Relaxed structures: MnTe

A uniaxial stress strained MnTe along [0001]. Positive strain is tensile. The atoms and the rest of the lattice relaxed, so that the only stress is the imposed one.

MnTe (P63/mmc), -1.5% uniaxial strain along [0001], spin-polarized, relaxed in PBE (VASP):
{"group": "P6_3/mmc", "cell": {"a": 4.119, "c": 6.349}, "sites": [["Mn", "2a", 0, 0, 0], ["Te", "2c", "1/3", "2/3", 0.25]]}

MnTe (P63/mmc), -3% uniaxial strain along [0001], spin-polarized, relaxed in PBE (VASP):
{"group": "P6_3/mmc", "cell": {"a": 4.138, "c": 6.253}, "sites": [["Mn", "2a", 0, 0, 0], ["Te", "2c", "1/3", "2/3", 0.25]]}

MnTe (P63/mmc), -4.5% uniaxial strain along [0001], spin-polarized, relaxed in PBE (VASP):
{"group": "P6_3/mmc", "cell": {"a": 4.157, "c": 6.156}, "sites": [["Mn", "2a", 0, 0, 0], ["Te", "2c", "1/3", "2/3", 0.25]]}

MnTe (P63/mmc), -4.5% uniaxial strain along [0001], other dimensions held, spin-polarized, relaxed in PBE (VASP):
{"group": "P6_3/mmc", "cell": {"a": 4.1, "c": 6.156}, "sites": [["Mn", "2a", 0, 0, 0], ["Te", "2c", "1/3", "2/3", 0.25]]}
